Crystal record: Zn2TeSO8 (P-4m2)

This crystal was derived from MgSO4 (F-43m) by replacing 50% of the S by Te in an ordered pattern, then replacing Mg by Zn.

How was it computed?
HSE06: hybrid DFT (VASP), gave the structure
r2SCAN: meta-GGA DFT (VASP), relaxed for itself
SevenNet-l3i5: machine-learned potential, relaxed for itself

Computing times, on virtual CPUs of a shared AMD EPYC server
Method | k-points | One run
HSE06 (VASP) | 3×3×2 | 6.1 min on 8 CPUs
r2SCAN (VASP) | 4×4×3 | 3.7 min on 4 CPUs
HSE06+BSE (VASP) | 5×5×3 | 38 min on 16 CPUs
SevenNet-l3i5 | n/a | under 1 s on 1 CPU
One run is the wall time to compute the 12-atom cell from scratch, at fixed geometry with those k-points, plus any analysis of its bands, orbitals and charges, which differs between methods. Semilocal runs correct the energies, forces and stresses of HSE06 (VASP) for a coarse k-mesh, and a single run's time leaves them out. The time of a method with +BSE in its name includes its semilocal bands and screening, but not the run whose gap it borrows.

A machine-learned potential finds that this structure, once disturbed, distorts and gains at least 87 meV per atom. Spin-orbit coupling is left out of the properties listed below, though the crystal holds Te. The formation energy's elemental references include the S8 molecule. The HSE06 k-mesh is coarse, which can put its gap about 0.05 eV off.

Where are the atoms?
{"space_group": "P-4m2 (No. 115)", "abc_angstrom": [5.785, 5.785, 8.14], "angles": [90, 90, 90], "sites": [["O", "4k", 0.2523, 0.5, 0.1296], ["O", "4j", 0, 0.2058, 0.397], ["Zn", "2g", 0, 0.5, 0.2813], ["Te", "1b", 0.5, 0.5, 0], ["S", "1d", 0, 0, 0.5]]}

Zn has 4 O at 1.91 to 1.95 Å; Te has 4 O at 1.78 Å; S has 4 O at 1.46 Å.

What does the calculation predict?
Property | HSE06 | r2SCAN | SevenNet-l3i5
Band gap (eV) | 4.48 | 3.14 | n/a
Formation energy (eV/atom) | −1.243 | −1.255 | −1.095
Volume per atom (Å³) | 22.70 | 22.59 | 23.33
Harmonic-mean electron mass (m_e) | 0.554 | 0.537 | n/a

In HSE06 the gap is direct; the valence edge is mainly O p; the conduction edge is mainly Te s, O p, Zn s and O s. Excitons were added by the Bethe-Salpeter equation (HSE06+BSE, in VASP), on r2SCAN bands moved rigidly to the gap of HSE06. In tests, such excitons' binding energies lay 10 to 90% above those of published calculations. The ions are held still. In a polar crystal their screening weakens the real binding, at times severalfold if it is well under 1 eV. HSE06's gap is often 1 to 3 eV too narrow in a wide-gap crystal, and about 1 eV in a thin film, which puts the excitons too low by as much, and an index up to 15% too high. In HSE06+BSE, the lowest direct exciton's binding energy is 2.42 eV and the lowest bright exciton's energy is 3.02 eV. The binding energy counts from the smallest direct gap, and that exciton is dark or weak.